Crystal record: Cu8In6Sn6BiSb3 (Pm)

This crystal was built from Au4In3Sn3Sb2 (R3m; itself made from AuIn2 by substitution) by replacing Au by Cu, then replacing 25% of the Sb by Bi in an ordered pattern.

The DFT code relaxed the cell in r2SCAN, with the DFT code's soft PAW datasets, plane waves to 500 eV, Gaussian smearing of 0.1 eV. A copy was also relaxed with the machine-learned potential MACE-MPA-0.

Computing times, on virtual CPUs of a shared AMD EPYC server
Method | k-points | One run
r2SCAN | 10×6×3 | 5.2 min on 8 CPUs
HSE06 | 10×6×3 | 6.5 min on 16 CPUs
MACE-MPA-0 | n/a | under 1 s on 1 CPU
One run is the wall time to compute the 24-atom cell from scratch, at fixed geometry with those k-points, plus any analysis of its bands, orbitals and charges, which differs between methods.

The density of states is a broadened average over interpolated bands, and can be 20% or more from the value at the Fermi level itself. The k-mesh alone changes the proportions of a cell here by 0.8%, so axial ratios and single lattice constants are uncertain by about that much. The k-mesh alone can make changes of about 3% in the density of states, so its trend here is hardly resolved.

The crystal is monoclinic (Pm). Its primitive cell in fractional coordinates:
a, b, c = 4.519, 7.893, 15.128 Å; α, β, γ = 100.41°, 90°, 90°
In 0.5 0.9368 0.3087
In 0 0.4359 0.3091
In 0.5 0.0622 0.6855
In 0 0.5611 0.6843
In 0 0.192 0.5715
In 0.5 0.6886 0.5688
Sn 0 0.0623 0.1904
Sn 0.5 0.5609 0.189
Sn 0 0.6891 0.0636
Sn 0.5 0.1902 0.0663
Sn 0 0.9362 0.8042
Sn 0.5 0.4374 0.8048
Bi 0 0.8115 0.4382
Sb 0.5 0.311 0.4376
Sb 0 0.3109 0.9378
Sb 0.5 0.8121 0.9367
Cu 0 0.0014 0.0003
Cu 0.5 0.4987 0.9985
Cu 0 0.7472 0.2449
Cu 0.5 0.2494 0.2509
Cu 0.5 0.0113 0.5021
Cu 0 0.4894 0.4996
Cu 0 0.2532 0.755
Cu 0.5 0.7511 0.7519

Property | r2SCAN | MACE-MPA-0
Formation energy (eV/atom) | 0.043 | 0.029
Volume per atom (Å³) | 22.11 | 23.29
Density of states within 0.4 eV of E_F (states/eV per atom) | 0.35 | n/a

It has no band gap in r2SCAN. It has none in HSE06 either.

In r2SCAN it is unstable against its elements.